Relaxed structures: Mg2GeO4

In Mg2GeO4, one Mg atom in 8 was replaced by Be, Sr or Lu. All runs used one cell of 28 atoms, in which the atoms and the lattice relaxed.

Mg2GeO4 (Fd-3m), relaxed in PBE0 (our DFT code):
{"group": "Fd-3m", "origin": 2, "cell": {"a": 8.247}, "sites": [["Ge", "8a", 0.125, 0.125, 0.125], ["Mg", "16d", 0, 0, 0.5], ["O", "32e", 0.0005, 0.0005, 0.2495]]}

Mg2GeO4 (Fd-3m), relaxed in AM05 (SIESTA):
{"group": "Fd-3m", "origin": 2, "cell": {"a": 8.329}, "sites": [["Ge", "8b", 0.125, 0.125, 0.625], ["Mg", "16c", 0, 0, 0], ["O", "32e", 0.0005, 0.0005, 0.2495]]}

Be substituting for Mg in Mg2GeO4 (Fd-3m), 1 in 8, relaxed in r2SCAN (our DFT code) (doubtful: the result may have an error that comes from the set-up or the analysis):
28
Lattice="-4.1093 -0.0307 4.1492 -4.0758 0.0158 -4.1159 -0.0149 -8.2208 0.0463" pbc="T T T"
O -5.083 -3.064 -3.073
O -5.093 -7.222 -3.025
O -3.058 -5.171 -3.045
Mg -5.06 -5.075 -2.993
Ge -2.064 -6.167 -2.011
Mg -5.123 -7.212 -0.958
O -3.067 -7.236 -0.982
O -5.151 -5.17 -0.959
O -1.042 -5.152 -0.963
Mg -1.136 -3.132 -0.999
O -7.147 -3.046 -0.953
Mg -3.099 -1.104 -1.039
O -1.04 -1.062 -1.027
O -5.119 -1.034 -0.993
Mg -7.188 -5.168 -0.906
O -3.135 -3.096 -0.88
Ge -4.149 -4.131 0.069
Be -6.865 -2.734 0.575
O -5.316 -3.082 1.036
O -7.155 -1.181 0.997
O -5.132 -7.229 1.111
Mg -3.072 -7.197 1.079
O -3.127 -5.131 1.136
Mg -5.081 -1.017 1.102
O -3.076 -1.045 1.059
Ge -2.014 -2.066 2.04
O -3.104 -7.261 3.161
Ge -4.121 -0.06 4.129

Be substituting for Mg in Mg2GeO4 (Fd-3m), 1 in 8, relaxed in PBEsol (our DFT code) (doubtful: the result may have an error that comes from the set-up or the analysis):
28
Lattice="-4.1063 -0.0292 4.1526 -4.08 0.0139 -4.1264 -0.0152 -8.2345 0.0429" pbc="T T T"
O -3.058 -5.157 -3.057
O -5.049 -3.066 -3.087
O -5.096 -7.228 -3.036
Mg -5.064 -5.086 -3.008
Ge -6.085 -2.06 -2.082
Ge -2.066 -6.173 -2.022
Mg -5.124 -7.224 -0.968
O -3.069 -7.248 -0.988
O -5.153 -5.181 -0.973
O -1.04 -5.158 -0.965
O -7.152 -3.058 -0.959
Mg -1.132 -3.136 -1.011
Mg -3.097 -1.102 -1.045
O -1.042 -1.067 -1.036
O -5.117 -1.033 -0.996
Mg -7.188 -5.175 -0.919
O -3.133 -3.099 -0.892
Ge -4.154 -4.134 0.065
Be -6.915 -2.768 0.6
O -5.329 -3.089 1.038
O -7.159 -1.187 0.998
O -5.132 -7.242 1.1
Mg -3.072 -7.209 1.075
O -3.121 -5.136 1.134
O -3.072 -1.051 1.055
Mg -5.088 -1.028 1.091
O -3.1 -7.266 3.157
Ge -4.118 -0.061 4.132

Be substituting for Mg in Mg2GeO4 (Fd-3m), 1 in 8, relaxed in r2SCAN+D3(BJ) (our DFT code) (doubtful: the result may have an error that comes from the set-up or the analysis):
28
Lattice="-4.0891 -0.0277 4.1292 -4.0618 0.0122 -4.102 -0.0155 -8.1863 0.0398" pbc="T T T"
O -5.048 -3.053 -3.067
O -5.075 -7.19 -3.022
Mg -5.044 -5.059 -2.994
O -3.046 -5.131 -3.041
Ge -6.064 -2.048 -2.068
Ge -2.058 -6.137 -2.012
Mg -5.102 -7.181 -0.964
O -3.057 -7.204 -0.986
O -5.129 -5.149 -0.968
O -1.037 -5.13 -0.964
Mg -1.124 -3.116 -1.002
O -7.12 -3.04 -0.952
Mg -3.084 -1.096 -1.037
O -1.036 -1.058 -1.027
O -5.097 -1.029 -0.992
Mg -7.157 -5.145 -0.917
O -3.117 -3.082 -0.891
Ge -4.132 -4.112 0.06
Be -6.866 -2.75 0.594
O -5.294 -3.072 1.029
O -7.128 -1.18 0.993
O -5.112 -7.197 1.094
Mg -3.061 -7.167 1.068
O -3.109 -5.108 1.123
Mg -5.066 -1.019 1.087
O -3.062 -1.043 1.051
O -3.088 -7.225 3.139
Ge -4.1 -0.06 4.111

Be substituting for Mg in Mg2GeO4 (Fd-3m), 1 in 8, relaxed in PBE0 (our DFT code) (doubtful: the result may have an error that comes from the set-up or the analysis):
28
Lattice="-4.1119 -0.0333 4.1533 -4.0746 0.018 -4.1163 -0.0153 -8.2237 0.0511" pbc="T T T"
O -5.092 -3.064 -3.07
O -5.09 -7.229 -3.022
O -3.058 -5.186 -3.04
Mg -5.056 -5.072 -2.985
Ge -2.063 -6.173 -2.005
Mg -5.123 -7.215 -0.951
O -3.064 -7.239 -0.978
O -5.152 -5.172 -0.951
O -1.045 -5.156 -0.96
Mg -1.146 -3.135 -0.993
O -7.142 -3.04 -0.954
Mg -3.101 -1.107 -1.037
O -1.039 -1.062 -1.025
O -5.121 -1.036 -0.993
Mg -7.19 -5.172 -0.896
O -3.142 -3.098 -0.869
Ge -4.152 -4.134 0.077
Be -6.847 -2.713 0.559
O -5.319 -3.083 1.036
O -7.155 -1.18 0.994
O -5.134 -7.232 1.121
Mg -3.072 -7.199 1.084
O -3.135 -5.132 1.143
Mg -5.077 -1.015 1.11
O -3.076 -1.046 1.063
Ge -2.016 -2.066 2.04
O -3.109 -7.27 3.169
Ge -4.123 -0.063 4.132

Sr substituting for Mg in Mg2GeO4 (Fd-3m), 1 in 8, relaxed in r2SCAN (our DFT code):
{"group": "P2/m", "cell": {"a": 5.964, "b": 5.971, "c": 8.369, "beta": 90.43}, "sites": [["Ge", "2m", 0.2497, 0, 0.1139], ["Ge", "2n", 0.2649, 0.5, 0.3722], ["Mg", "1b", 0, 0.5, 0], ["Mg", "1e", 0.5, 0.5, 0], ["Mg", "1g", 0.5, 0, 0.5], ["Mg", "4o", 0.2577, 0.2542, 0.7552], ["O", "2m", 0.0073, 0, 0.7808], ["O", "2m", 0.4924, 0, 0.246], ["O", "2n", 0.0084, 0.5, 0.2549], ["O", "2n", 0.4985, 0.5, 0.7577], ["O", "4o", 0.2543, 0.2538, 0.9995], ["O", "4o", 0.2778, 0.268, 0.5032], ["Sr", "1c", 0, 0, 0.5]]}

Sr substituting for Mg in Mg2GeO4 (Fd-3m), 1 in 8, relaxed in PBEsol (our DFT code):
{"group": "P2/m", "cell": {"a": 5.97, "b": 5.981, "c": 8.383, "beta": 90.46}, "sites": [["Ge", "2m", 0.2498, 0, 0.1141], ["Ge", "2n", 0.2647, 0.5, 0.3722], ["Mg", "1b", 0, 0.5, 0], ["Mg", "1e", 0.5, 0.5, 0], ["Mg", "1g", 0.5, 0, 0.5], ["Mg", "4o", 0.2572, 0.2541, 0.755], ["O", "2m", 0.0077, 0, 0.7797], ["O", "2m", 0.4934, 0, 0.2463], ["O", "2n", 0.0076, 0.5, 0.2544], ["O", "2n", 0.4978, 0.5, 0.7578], ["O", "4o", 0.2541, 0.2544, 0.9993], ["O", "4o", 0.2771, 0.2671, 0.5034], ["Sr", "1c", 0, 0, 0.5]]}

Sr substituting for Mg in Mg2GeO4 (Fd-3m), 1 in 8, relaxed in r2SCAN+D3(BJ) (our DFT code):
{"group": "P2/m", "cell": {"a": 5.944, "b": 5.951, "c": 8.34, "beta": 90.43}, "sites": [["Ge", "2m", 0.2498, 0, 0.1139], ["Ge", "2n", 0.2648, 0.5, 0.3721], ["Mg", "1b", 0, 0.5, 0], ["Mg", "1e", 0.5, 0.5, 0], ["Mg", "1g", 0.5, 0, 0.5], ["Mg", "4o", 0.2575, 0.2542, 0.7551], ["O", "2m", 0.0079, 0, 0.781], ["O", "2m", 0.4926, 0, 0.2462], ["O", "2n", 0.0078, 0.5, 0.2548], ["O", "2n", 0.4984, 0.5, 0.7579], ["O", "4o", 0.2543, 0.2542, 0.9995], ["O", "4o", 0.278, 0.268, 0.5035], ["Sr", "1c", 0, 0, 0.5]]}

Sr substituting for Mg in Mg2GeO4 (Fd-3m), 1 in 8, relaxed in PBE0 (our DFT code):
{"group": "P2/m", "cell": {"a": 5.962, "b": 5.969, "c": 8.368, "beta": 90.43}, "sites": [["Ge", "2m", 0.2496, 0, 0.114], ["Ge", "2n", 0.265, 0.5, 0.3723], ["Mg", "1b", 0, 0.5, 0], ["Mg", "1e", 0.5, 0.5, 0], ["Mg", "1g", 0.5, 0, 0.5], ["Mg", "4o", 0.2578, 0.2542, 0.7553], ["O", "2m", 0.0066, 0, 0.7804], ["O", "2m", 0.4917, 0, 0.2456], ["O", "2n", 0.0093, 0.5, 0.2551], ["O", "2n", 0.4988, 0.5, 0.7575], ["O", "4o", 0.2542, 0.2532, 0.9994], ["O", "4o", 0.2773, 0.2679, 0.5029], ["Sr", "1c", 0, 0, 0.5]]}

Lu substituting for Mg in Mg2GeO4 (Fd-3m), 1 in 8, relaxed in r2SCAN (our DFT code):
{"group": "P2/m", "cell": {"a": 5.948, "b": 5.933, "c": 8.392, "beta": 90.08}, "sites": [["Ge", "2m", 0.2463, 0, 0.1195], ["Ge", "2n", 0.2469, 0.5, 0.3683], ["Lu", "1g", 0.5, 0, 0.5], ["Mg", "1b", 0, 0.5, 0], ["Mg", "1c", 0, 0, 0.5], ["Mg", "1e", 0.5, 0.5, 0], ["Mg", "4o", 0.2422, 0.2524, 0.7558], ["O", "2m", 0.0021, 0, 0.2501], ["O", "2m", 0.4982, 0, 0.7598], ["O", "2n", 0.0013, 0.5, 0.7545], ["O", "2n", 0.4975, 0.5, 0.75], ["O", "4o", 0.24, 0.2564, 0.5006], ["O", "4o", 0.2484, 0.2517, 0.9997]]}

Lu substituting for Mg in Mg2GeO4 (Fd-3m), 1 in 8, relaxed in PBEsol (our DFT code):
{"group": "P2/m", "cell": {"a": 5.957, "b": 5.943, "c": 8.407, "beta": 90.05}, "sites": [["Ge", "2m", 0.2464, 0, 0.1197], ["Ge", "2n", 0.2471, 0.5, 0.3683], ["Lu", "1g", 0.5, 0, 0.5], ["Mg", "1b", 0, 0.5, 0], ["Mg", "1c", 0, 0, 0.5], ["Mg", "1e", 0.5, 0.5, 0], ["Mg", "4o", 0.2423, 0.2522, 0.7557], ["O", "2m", 0.0016, 0, 0.2505], ["O", "2m", 0.4977, 0, 0.7589], ["O", "2n", 0.0017, 0.5, 0.7546], ["O", "2n", 0.4969, 0.5, 0.7501], ["O", "4o", 0.2407, 0.2556, 0.501], ["O", "4o", 0.2486, 0.2524, 0.9995]]}

Lu substituting for Mg in Mg2GeO4 (Fd-3m), 1 in 8, relaxed in r2SCAN+D3(BJ) (our DFT code):
{"group": "P2/m", "cell": {"a": 5.93, "b": 5.912, "c": 8.364, "beta": 90.05}, "sites": [["Ge", "2m", 0.2462, 0, 0.1195], ["Ge", "2n", 0.2466, 0.5, 0.3681], ["Lu", "1g", 0.5, 0, 0.5], ["Mg", "1b", 0, 0.5, 0], ["Mg", "1c", 0, 0, 0.5], ["Mg", "1e", 0.5, 0.5, 0], ["Mg", "4o", 0.2423, 0.2524, 0.7557], ["O", "2m", 0.002, 0, 0.2502], ["O", "2m", 0.498, 0, 0.7601], ["O", "2n", 0.0017, 0.5, 0.7548], ["O", "2n", 0.4972, 0.5, 0.75], ["O", "4o", 0.2397, 0.2565, 0.5008], ["O", "4o", 0.2484, 0.252, 0.9995]]}

Lu substituting for Mg in Mg2GeO4 (Fd-3m), 1 in 8, relaxed in AM05 (SIESTA):
{"group": "P2/m", "cell": {"a": 6.002, "b": 5.988, "c": 8.47, "beta": 90.08}, "sites": [["Ge", "2m", 0.2462, 0, 0.1196], ["Ge", "2n", 0.2472, 0.5, 0.3682], ["Lu", "1g", 0.5, 0, 0.5], ["Mg", "1b", 0, 0.5, 0], ["Mg", "1c", 0, 0, 0.5], ["Mg", "1e", 0.5, 0.5, 0], ["Mg", "4o", 0.2429, 0.2519, 0.7553], ["O", "2m", 0.0003, 0, 0.2513], ["O", "2m", 0.496, 0, 0.7574], ["O", "2n", 0.003, 0.5, 0.755], ["O", "2n", 0.4954, 0.5, 0.7507], ["O", "4o", 0.2414, 0.2537, 0.5018], ["O", "4o", 0.2487, 0.2537, 0.9991]]}
